Relaxed structures: NaAlAsH

Hydrostatic pressure was applied to NaAlAsH. The atoms and the lattice relaxed at each pressure.

NaAlAsH (P63mc), relaxed in PBEsol+D3(BJ)-ATM (our DFT code):
{"group": "P6_3mc", "cell": {"a": 3.944, "c": 10.426}, "sites": [["Al", "2a", 0, 0, 0.2298], ["As", "2b", "1/3", "2/3", 0.3116], ["H", "2a", 0, 0, 0.0704], ["Na", "2b", "1/3", "2/3", 0.0022]]}

NaAlAsH (P63mc), relaxed in rSCAN (GPAW):
{"group": "P6_3mc", "cell": {"a": 3.982, "c": 10.808}, "sites": [["Al", "2a", 0, 0, 0.2302], ["As", "2b", "1/3", "2/3", 0.3074], ["H", "2a", 0, 0, 0.077], ["Na", "2b", "1/3", "2/3", 0.9993]]}

NaAlAsH (P63mc), relaxed in PBE0 (our DFT code):
{"group": "P6_3mc", "cell": {"a": 3.984, "c": 10.892}, "sites": [["Al", "2a", 0, 0, 0.2301], ["As", "2b", "1/3", "2/3", 0.307], ["H", "2a", 0, 0, 0.0777], ["Na", "2b", "1/3", "2/3", 0.9992]]}

NaAlAsH (P63mc), at 3 GPa, relaxed in r2SCAN (our DFT code):
{"group": "P6_3mc", "cell": {"a": 3.932, "c": 10.327}, "sites": [["Al", "2a", 0, 0, 0.2301], ["As", "2b", "1/3", "2/3", 0.3111], ["H", "2a", 0, 0, 0.0711], ["Na", "2b", "1/3", "2/3", 0.0015]]}

NaAlAsH (P63mc), at 3 GPa, relaxed in PBEsol (Quantum ESPRESSO):
{"group": "P6_3mc", "cell": {"a": 3.927, "c": 10.262}, "sites": [["Al", "2a", 0, 0, 0.2295], ["As", "2b", "1/3", "2/3", 0.3133], ["H", "2a", 0, 0, 0.068], ["Na", "2b", "1/3", "2/3", 0.0031]]}

NaAlAsH (P63mc), at 3 GPa, relaxed in PBEsol+D3(BJ)-ATM (our DFT code):
{"group": "P6_3mc", "cell": {"a": 3.897, "c": 9.964}, "sites": [["Al", "2a", 0, 0, 0.2296], ["As", "2b", "1/3", "2/3", 0.3158], ["H", "2a", 0, 0, 0.0642], ["Na", "2b", "1/3", "2/3", 0.0043]]}

NaAlAsH (P63mc), at 3 GPa, relaxed in rSCAN (GPAW):
{"group": "P6_3mc", "cell": {"a": 3.93, "c": 10.324}, "sites": [["Al", "2a", 0, 0, 0.23], ["As", "2b", "1/3", "2/3", 0.3112], ["H", "2a", 0, 0, 0.0711], ["Na", "2b", "1/3", "2/3", 0.0016]]}

NaAlAsH (P63mc), at 3 GPa, relaxed in PBE0 (our DFT code):
{"group": "P6_3mc", "cell": {"a": 3.932, "c": 10.379}, "sites": [["Al", "2a", 0, 0, 0.2298], ["As", "2b", "1/3", "2/3", 0.3109], ["H", "2a", 0, 0, 0.0713], ["Na", "2b", "1/3", "2/3", 0.0019]]}

NaAlAsH (P63mc), at 3 GPa, relaxed in HSE06 (VASP):
{"group": "P6_3mc", "cell": {"a": 3.93, "c": 10.392}, "sites": [["Al", "2a", 0, 0, 0.2298], ["As", "2b", "1/3", "2/3", 0.3108], ["H", "2a", 0, 0, 0.0716], ["Na", "2b", "1/3", "2/3", 0.0017]]}

NaAlAsH (P63mc), at 6 GPa, relaxed in r2SCAN (our DFT code):
{"group": "P6_3mc", "cell": {"a": 3.89, "c": 9.969}, "sites": [["Al", "2a", 0, 0, 0.23], ["As", "2b", "1/3", "2/3", 0.3142], ["H", "2a", 0, 0, 0.0666], ["Na", "2b", "1/3", "2/3", 0.0031]]}

NaAlAsH (P63mc), at 6 GPa, relaxed in PBEsol (Quantum ESPRESSO):
{"group": "P6_3mc", "cell": {"a": 3.886, "c": 9.88}, "sites": [["Al", "2a", 0, 0, 0.2293], ["As", "2b", "1/3", "2/3", 0.3168], ["H", "2a", 0, 0, 0.0629], ["Na", "2b", "1/3", "2/3", 0.0049]]}

NaAlAsH (P63mc), at 6 GPa, relaxed in PBEsol+D3(BJ)-ATM (our DFT code):
{"group": "P6_3mc", "cell": {"a": 3.858, "c": 9.624}, "sites": [["Al", "2a", 0, 0, 0.2296], ["As", "2b", "1/3", "2/3", 0.3191], ["H", "2a", 0, 0, 0.0595], ["Na", "2b", "1/3", "2/3", 0.0058]]}

NaAlAsH (P63mc), at 6 GPa, relaxed in rSCAN (GPAW):
{"group": "P6_3mc", "cell": {"a": 3.888, "c": 9.967}, "sites": [["Al", "2a", 0, 0, 0.2298], ["As", "2b", "1/3", "2/3", 0.3143], ["H", "2a", 0, 0, 0.0665], ["Na", "2b", "1/3", "2/3", 0.0032]]}

NaAlAsH (P63mc), at 6 GPa, relaxed in PBE0 (our DFT code):
{"group": "P6_3mc", "cell": {"a": 3.89, "c": 10.004}, "sites": [["Al", "2a", 0, 0, 0.2296], ["As", "2b", "1/3", "2/3", 0.3142], ["H", "2a", 0, 0, 0.0665], ["Na", "2b", "1/3", "2/3", 0.0036]]}

NaAlAsH (P63mc), at 6 GPa, relaxed in HSE06 (VASP):
{"group": "P6_3mc", "cell": {"a": 3.888, "c": 10.014}, "sites": [["Al", "2a", 0, 0, 0.2296], ["As", "2b", "1/3", "2/3", 0.3141], ["H", "2a", 0, 0, 0.0668], ["Na", "2b", "1/3", "2/3", 0.0034]]}

NaAlAsH (P63mc), at 9 GPa, relaxed in r2SCAN (our DFT code):
{"group": "P6_3mc", "cell": {"a": 3.855, "c": 9.69}, "sites": [["Al", "2a", 0, 0, 0.2299], ["As", "2b", "1/3", "2/3", 0.3169], ["H", "2a", 0, 0, 0.0628], ["Na", "2b", "1/3", "2/3", 0.0043]]}

NaAlAsH (P63mc), at 9 GPa, relaxed in PBEsol (Quantum ESPRESSO):
{"group": "P6_3mc", "cell": {"a": 3.852, "c": 9.583}, "sites": [["Al", "2a", 0, 0, 0.2293], ["As", "2b", "1/3", "2/3", 0.3198], ["H", "2a", 0, 0, 0.0586], ["Na", "2b", "1/3", "2/3", 0.0062]]}

NaAlAsH (P63mc), at 9 GPa, relaxed in PBEsol+D3(BJ)-ATM (our DFT code):
{"group": "P6_3mc", "cell": {"a": 3.825, "c": 9.358}, "sites": [["Al", "2a", 0, 0, 0.2295], ["As", "2b", "1/3", "2/3", 0.3219], ["H", "2a", 0, 0, 0.0556], ["Na", "2b", "1/3", "2/3", 0.0069]]}

NaAlAsH (P63mc), at 9 GPa, relaxed in rSCAN (GPAW):
{"group": "P6_3mc", "cell": {"a": 3.854, "c": 9.69}, "sites": [["Al", "2a", 0, 0, 0.2297], ["As", "2b", "1/3", "2/3", 0.317], ["H", "2a", 0, 0, 0.0628], ["Na", "2b", "1/3", "2/3", 0.0044]]}

NaAlAsH (P63mc), at 9 GPa, relaxed in PBE0 (our DFT code):
{"group": "P6_3mc", "cell": {"a": 3.855, "c": 9.711}, "sites": [["Al", "2a", 0, 0, 0.2295], ["As", "2b", "1/3", "2/3", 0.317], ["H", "2a", 0, 0, 0.0625], ["Na", "2b", "1/3", "2/3", 0.0049]]}

NaAlAsH (P63mc), at 9 GPa, relaxed in HSE06 (VASP):
{"group": "P6_3mc", "cell": {"a": 3.853, "c": 9.718}, "sites": [["Al", "2a", 0, 0, 0.2295], ["As", "2b", "1/3", "2/3", 0.3169], ["H", "2a", 0, 0, 0.0627], ["Na", "2b", "1/3", "2/3", 0.0048]]}

NaAlAsH (P63mc), at 12 GPa, relaxed in r2SCAN (our DFT code):
{"group": "P6_3mc", "cell": {"a": 3.825, "c": 9.461}, "sites": [["Al", "2a", 0, 0, 0.2298], ["As", "2b", "1/3", "2/3", 0.3191], ["H", "2a", 0, 0, 0.0597], ["Na", "2b", "1/3", "2/3", 0.0053]]}

NaAlAsH (P63mc), at 12 GPa, relaxed in PBEsol (Quantum ESPRESSO):
{"group": "P6_3mc", "cell": {"a": 3.822, "c": 9.342}, "sites": [["Al", "2a", 0, 0, 0.2292], ["As", "2b", "1/3", "2/3", 0.3224], ["H", "2a", 0, 0, 0.0551], ["Na", "2b", "1/3", "2/3", 0.0072]]}

NaAlAsH (P63mc), at 12 GPa, relaxed in PBEsol+D3(BJ)-ATM (our DFT code):
{"group": "P6_3mc", "cell": {"a": 3.797, "c": 9.139}, "sites": [["Al", "2a", 0, 0, 0.2295], ["As", "2b", "1/3", "2/3", 0.3243], ["H", "2a", 0, 0, 0.0523], ["Na", "2b", "1/3", "2/3", 0.0078]]}

NaAlAsH (P63mc), at 12 GPa, relaxed in rSCAN (GPAW):
{"group": "P6_3mc", "cell": {"a": 3.824, "c": 9.463}, "sites": [["Al", "2a", 0, 0, 0.2296], ["As", "2b", "1/3", "2/3", 0.3193], ["H", "2a", 0, 0, 0.0596], ["Na", "2b", "1/3", "2/3", 0.0054]]}

NaAlAsH (P63mc), at 12 GPa, relaxed in PBE0 (our DFT code):
{"group": "P6_3mc", "cell": {"a": 3.825, "c": 9.471}, "sites": [["Al", "2a", 0, 0, 0.2295], ["As", "2b", "1/3", "2/3", 0.3194], ["H", "2a", 0, 0, 0.0591], ["Na", "2b", "1/3", "2/3", 0.0059]]}

NaAlAsH (P63mc), at 12 GPa, relaxed in HSE06 (VASP):
{"group": "P6_3mc", "cell": {"a": 3.824, "c": 9.477}, "sites": [["Al", "2a", 0, 0, 0.2294], ["As", "2b", "1/3", "2/3", 0.3193], ["H", "2a", 0, 0, 0.0593], ["Na", "2b", "1/3", "2/3", 0.0058]]}
